Orthorhombic Pb2InN from first principles

Pb2InN was modelled from Ca2InN (Cmcm) by replacing Ca by Pb.

We optimised the atoms and lattice with plane-wave PBE in VASP, keeping the symmetry. For comparison we relaxed it with the machine-learned potential PET-MAD-S 1.6.

Computing times, on virtual CPUs of a shared server
Method | k-points | One run
PBE (VASP) | 12×9×12 | 2.7 min on 16 CPUs
r2SCAN (VASP) | 12×9×12 | 8.5 min on 16 CPUs
PET-MAD-S 1.6 | n/a | under 1 s on 1 CPU
One run is the wall time to compute the 8-atom cell from scratch, at fixed geometry with those k-points, plus any analysis of its bands, orbitals and charges, which differs between methods.

A machine-learned potential finds that this structure, once disturbed, distorts and gains at least 19 meV per atom. The density of states is a broadened average over interpolated bands, and can be 20% or more from the value at the Fermi level itself.

Formation energy (eV/atom): PBE gives 0.410, PET-MAD-S 1.6 gives 0.377
Volume per atom (Å³): PBE gives 24.15, PET-MAD-S 1.6 gives 23.50
Density of states at E_F (states/eV per atom): PBE gives 0.43

It has no band gap in PBE. Local-orbital LDA in the program SIESTA disagrees on the formation energy, giving 0.193 eV/atom.

At 0 K, PET-MAD-S 1.6 finds it unstable, with imaginary vibration at the zone centre (down to 163i cm⁻¹). In PBE it is unstable against its elements.

data_Pb2InN
_symmetry_space_group_name_H-M 'Cmcm'
_symmetry_Int_Tables_number 63
_cell_length_a 3.439
_cell_length_b 20.43
_cell_length_c 5.499
_cell_angle_alpha 90
_cell_angle_beta 90
_cell_angle_gamma 90
loop_
_atom_site_label
_atom_site_fract_x
_atom_site_fract_y
_atom_site_fract_z
N1 0 0.2068 0.75
Pb1 0 0.2093 0.25
Pb2 0 0.3816 0.25
In1 0 0.0424 0.25